Relaxed structures: Pd3Ni7

In Pd3Ni7, every Ni atom was replaced by Mn, Fe or Co. Each began in the structure of Pd3Ni7, and the atoms and the lattice relaxed within its symmetry.

Pd3Mn7 (C2/m), spin-polarized, relaxed in r2SCAN (doubtful):
{"group": "C2/m", "cell": {"a": 14.085, "b": 4.167, "c": 5.462, "beta": 106.0}, "sites": [["Mn", "2a", 0, 0, 0], ["Mn", "4i", 0.0953, 0.5, 0.3277], ["Mn", "4i", 0.1085, 0.5, 0.8377], ["Mn", "4i", 0.2004, 0, 0.6279], ["Pd", "2c", 0, 0, 0.5], ["Pd", "4i", 0.1995, 0, 0.1329]]}

Pd3Fe7 (C2/m), spin-polarized, relaxed in r2SCAN:
{"group": "C2/m", "cell": {"a": 13.604, "b": 3.801, "c": 5.24, "beta": 103.67}, "sites": [["Fe", "2a", 0, 0, 0], ["Fe", "4i", 0.0925, 0.5, 0.2726], ["Fe", "4i", 0.1054, 0.5, 0.7749], ["Fe", "4i", 0.204, 0, 0.5835], ["Pd", "2c", 0, 0, 0.5], ["Pd", "4i", 0.195, 0, 0.0867]]}

Pd3Co7 (C2/m), spin-polarized, relaxed in r2SCAN:
{"group": "C2/m", "cell": {"a": 13.11, "b": 3.702, "c": 5.153, "beta": 101.43}, "sites": [["Co", "2a", 0, 0, 0], ["Co", "4i", 0.0934, 0.5, 0.8099], ["Co", "4i", 0.1018, 0.5, 0.3067], ["Co", "4i", 0.199, 0, 0.5966], ["Pd", "2c", 0, 0, 0.5], ["Pd", "4i", 0.1987, 0, 0.1073]]}

Pd3Mn7 (C2/m), held on the lattice of Pd3Ni7, spin-polarized, relaxed in PBEsol (doubtful):
{"group": "C2/m", "cell": {"a": 13.008, "b": 3.621, "c": 5.1, "beta": 101.82}, "sites": [["Mn", "2a", 0, 0, 0], ["Mn", "4i", 0.0944, 0.5, 0.8041], ["Mn", "4i", 0.1004, 0.5, 0.301], ["Mn", "4i", 0.2007, 0, 0.5936], ["Pd", "2c", 0, 0, 0.5], ["Pd", "4i", 0.1963, 0, 0.1005]]}

Pd3Mn7 (C2/m), held on the lattice of Pd3Ni7, spin-polarized, relaxed in r2SCAN (doubtful):
{"group": "C2/m", "cell": {"a": 13.104, "b": 3.64, "c": 5.139, "beta": 101.81}, "sites": [["Mn", "2a", 0, 0, 0], ["Mn", "4i", 0.0974, 0.5, 0.3118], ["Mn", "4i", 0.1014, 0.5, 0.8118], ["Mn", "4i", 0.1998, 0, 0.6109], ["Pd", "2c", 0, 0, 0.5], ["Pd", "4i", 0.1987, 0, 0.1148]]}
